Relaxed structures: Ag3Cu

The outermost plane of Ag on both faces of a (110) film of Ag3Cu was replaced by Zn, Cd or Au. The film has 16 atoms in its cell. They relaxed, at the in-plane lattice that an earlier step gave it.

A (110) film of Ag3Cu, about 8 Å thick ({100} on the underlying cubic axes), relaxed in PBEsol:
16
Lattice="7.713 0 0 0 3.9903 0 0 0 18.9854" pbc="T T F"
Ag 1.734 0 6.505
Ag 5.979 0 6.505
Ag 3.856 1.995 6.454
Cu 0 1.995 6.756
Ag 3.856 0 8.435
Cu 0 0 8.52
Ag 1.851 1.995 8.507
Ag 5.862 1.995 8.507
Ag 1.851 0 10.479
Ag 5.862 0 10.479
Cu 0 1.995 10.465
Ag 3.856 1.995 10.55
Cu 0 0 12.23
Ag 3.856 0 12.531
Ag 1.734 1.995 12.48
Ag 5.979 1.995 12.48

A (110) film of Ag3Cu, about 8 Å thick ({100} on the underlying cubic axes), relaxed in r2SCAN:
16
Lattice="7.713 0 0 0 3.9903 0 0 0 18.9854" pbc="T T F"
Ag 1.726 0 6.426
Ag 5.987 0 6.426
Ag 3.856 1.995 6.375
Cu 0 1.995 6.698
Ag 3.856 0 8.409
Cu 0 0 8.488
Ag 1.84 1.995 8.486
Ag 5.873 1.995 8.486
Ag 1.84 0 10.5
Ag 5.873 0 10.5
Cu 0 1.995 10.497
Ag 3.856 1.995 10.576
Cu 0 0 12.287
Ag 3.856 0 12.61
Ag 1.726 1.995 12.56
Ag 5.987 1.995 12.56

A (110) film of Ag3Cu, about 8 Å thick ({100} on the underlying cubic axes), with Zn for the outermost Ag, relaxed in PBEsol:
16
Lattice="7.713 0 0 0 3.9903 0 0 0 19.0772" pbc="T T F"
Zn 1.639 0 6.701
Zn 6.074 0 6.701
Zn 3.856 1.995 6.696
Cu 0 1.995 6.753
Ag 3.856 0 8.444
Ag 1.852 1.995 8.535
Ag 5.861 1.995 8.535
Cu 0 0 8.61
Ag 1.852 0 10.542
Ag 5.861 0 10.542
Cu 0 1.995 10.467
Ag 3.856 1.995 10.633
Cu 0 0 12.325
Zn 3.856 0 12.381
Zn 1.639 1.995 12.376
Zn 6.074 1.995 12.376

A (110) film of Ag3Cu, about 8 Å thick ({100} on the underlying cubic axes), with Zn for the outermost Ag, relaxed in r2SCAN:
16
Lattice="7.713 0 0 0 3.9903 0 0 0 19.0772" pbc="T T F"
Zn 1.651 0 6.645
Zn 6.062 0 6.645
Zn 3.856 1.995 6.636
Cu 0 1.995 6.698
Ag 3.856 0 8.422
Ag 1.838 1.995 8.522
Ag 5.875 1.995 8.522
Cu 0 0 8.566
Cu 0 1.995 10.512
Ag 1.838 0 10.556
Ag 5.875 0 10.556
Ag 3.856 1.995 10.655
Cu 0 0 12.379
Zn 3.856 0 12.442
Zn 1.651 1.995 12.432
Zn 6.062 1.995 12.432

A (110) film of Ag3Cu, about 8 Å thick ({100} on the underlying cubic axes), with Cd for the outermost Ag, relaxed in PBEsol:
16
Lattice="7.713 0 0 0 3.9903 0 0 0 19.0772" pbc="T T F"
Cd 3.856 1.995 6.341
Cd 1.692 0 6.38
Cd 6.021 0 6.38
Cu 0 1.995 6.774
Ag 3.856 0 8.481
Cu 0 0 8.586
Ag 1.851 1.995 8.552
Ag 5.862 1.995 8.552
Ag 1.851 0 10.525
Ag 5.862 0 10.525
Cu 0 1.995 10.491
Ag 3.856 1.995 10.596
Cu 0 0 12.303
Cd 3.856 0 12.736
Cd 1.692 1.995 12.697
Cd 6.021 1.995 12.697

A (110) film of Ag3Cu, about 8 Å thick ({100} on the underlying cubic axes), with Cd for the outermost Ag, relaxed in r2SCAN:
16
Lattice="7.713 0 0 0 3.9903 0 0 0 19.0772" pbc="T T F"
Cd 3.856 1.995 6.246
Cd 1.687 0 6.292
Cd 6.025 0 6.292
Cu 0 1.995 6.725
Ag 3.856 0 8.458
Ag 1.84 1.995 8.535
Ag 5.873 1.995 8.535
Cu 0 0 8.551
Ag 1.84 0 10.542
Ag 5.873 0 10.542
Cu 0 1.995 10.526
Ag 3.856 1.995 10.619
Cu 0 0 12.352
Cd 3.856 0 12.831
Cd 1.687 1.995 12.785
Cd 6.025 1.995 12.785

A (110) film of Ag3Cu, about 8 Å thick ({100} on the underlying cubic axes), with Au for the outermost Ag, relaxed in PBEsol:
16
Lattice="7.713 0 0 0 3.9903 0 0 0 19.0772" pbc="T T F"
Au 3.856 1.995 6.52
Au 1.745 0 6.56
Au 5.968 0 6.56
Cu 0 1.995 6.656
Cu 0 0 8.528
Ag 3.856 0 8.51
Ag 1.808 1.995 8.552
Ag 5.905 1.995 8.552
Ag 1.808 0 10.525
Ag 5.905 0 10.525
Cu 0 1.995 10.549
Ag 3.856 1.995 10.567
Cu 0 0 12.421
Au 1.745 1.995 12.518
Au 5.968 1.995 12.518
Au 3.856 0 12.557

A (110) film of Ag3Cu, about 8 Å thick ({100} on the underlying cubic axes), with Au for the outermost Ag, relaxed in r2SCAN:
16
Lattice="7.713 0 0 0 3.9903 0 0 0 19.0772" pbc="T T F"
Au 3.856 1.995 6.444
Au 1.728 0 6.484
Au 5.985 0 6.484
Cu 0 1.995 6.578
Cu 0 0 8.499
Ag 3.856 0 8.487
Ag 1.794 1.995 8.532
Ag 5.919 1.995 8.532
Ag 1.794 0 10.545
Ag 5.919 0 10.545
Cu 0 1.995 10.578
Ag 3.856 1.995 10.59
Cu 0 0 12.499
Au 3.856 0 12.634
Au 1.728 1.995 12.593
Au 5.985 1.995 12.593
